Relaxed structures: CdTe

In CdTe, a fraction x of the Cd atoms was replaced by Mn. Every composition used one cell of 8 atoms with 4 of these sites, and the atoms and the lattice relaxed.

CdTe (F-43m), relaxed in PBEsol+U (VASP):
{"group": "F-43m", "cell": {"a": 6.496}, "sites": [["Cd", "4a", 0, 0, 0], ["Te", "4d", 0.25, 0.25, 0.75]]}

CdTe (F-43m), relaxed in MS-PBEl (VASP):
{"group": "F-43m", "cell": {"a": 6.578}, "sites": [["Cd", "4a", 0, 0, 0], ["Te", "4d", 0.25, 0.25, 0.75]]}

CdTe (F-43m), relaxed in B1WC (VASP):
{"group": "F-43m", "cell": {"a": 6.479}, "sites": [["Cd", "4a", 0, 0, 0], ["Te", "4d", 0.25, 0.25, 0.75]]}

MnCd3Te4 (P-43m), spin-polarized, not the ground state, relaxed in PBEsol (our DFT code):
{"group": "P-43m", "cell": {"a": 6.414}, "sites": [["Cd", "3c", 0, 0.5, 0.5], ["Mn", "1a", 0, 0, 0], ["Te", "4e", 0.2419, 0.2419, 0.7581]]}

MnCd3Te4 (P-43m), spin-polarized, not the ground state, relaxed in r2SCAN (our DFT code):
{"group": "P-43m", "cell": {"a": 6.5}, "sites": [["Cd", "3c", 0, 0.5, 0.5], ["Mn", "1a", 0, 0, 0], ["Te", "4e", 0.2439, 0.2439, 0.7561]]}

MnCdTe2 (P-4m2), spin-polarized, relaxed in HSE06 (our DFT code):
{"group": "P-4m2", "cell": {"a": 4.592, "c": 6.454}, "sites": [["Cd", "1c", 0.5, 0.5, 0.5], ["Mn", "1a", 0, 0, 0], ["Te", "2g", 0, 0.5, 0.2408]]}

MnCdTe2 (P-4m2), spin-polarized, relaxed in PBEsol (our DFT code):
{"group": "P-4m2", "cell": {"a": 4.512, "c": 6.306}, "sites": [["Cd", "1c", 0.5, 0.5, 0.5], ["Mn", "1a", 0, 0, 0], ["Te", "2g", 0, 0.5, 0.2343]]}

MnCdTe2 (P-4m2), spin-polarized, relaxed in r2SCAN (our DFT code):
{"group": "P-4m2", "cell": {"a": 4.573, "c": 6.423}, "sites": [["Cd", "1c", 0.5, 0.5, 0.5], ["Mn", "1a", 0, 0, 0], ["Te", "2g", 0, 0.5, 0.2382]]}

MnCdTe2 (P-4m2), spin-polarized, relaxed in PBEsol+U (VASP):
{"group": "P-4m2", "cell": {"a": 4.56, "c": 6.397}, "sites": [["Cd", "1c", 0.5, 0.5, 0.5], ["Mn", "1a", 0, 0, 0], ["Te", "2g", 0, 0.5, 0.2422]]}

MnCdTe2 (P-4m2), spin-polarized, relaxed in MS-PBEl (VASP):
{"group": "P-4m2", "cell": {"a": 4.587, "c": 6.423}, "sites": [["Cd", "1c", 0.5, 0.5, 0.5], ["Mn", "1a", 0, 0, 0], ["Te", "2g", 0, 0.5, 0.2379]]}

MnCdTe2 (P-4m2), spin-polarized, relaxed in B1WC (VASP):
{"group": "P-4m2", "cell": {"a": 4.53, "c": 6.343}, "sites": [["Cd", "1c", 0.5, 0.5, 0.5], ["Mn", "1a", 0, 0, 0], ["Te", "2g", 0, 0.5, 0.2391]]}

Mn3CdTe4 (P-43m), spin-polarized, not the ground state, relaxed in PBEsol (our DFT code):
{"group": "P-43m", "cell": {"a": 6.308}, "sites": [["Cd", "1b", 0.5, 0.5, 0.5], ["Mn", "3d", 0, 0, 0.5], ["Te", "4e", 0.2426, 0.2426, 0.2426]]}

Mn3CdTe4 (P-43m), spin-polarized, not the ground state, relaxed in r2SCAN (our DFT code):
{"group": "P-43m", "cell": {"a": 6.413}, "sites": [["Cd", "1b", 0.5, 0.5, 0.5], ["Mn", "3d", 0, 0, 0.5], ["Te", "4e", 0.2444, 0.2444, 0.2444]]}

MnTe (F-43m), spin-polarized, relaxed in MS-PBEl (VASP):
{"group": "F-43m", "cell": {"a": 6.408}, "sites": [["Mn", "4a", 0, 0, 0], ["Te", "4d", 0.25, 0.25, 0.75]]}
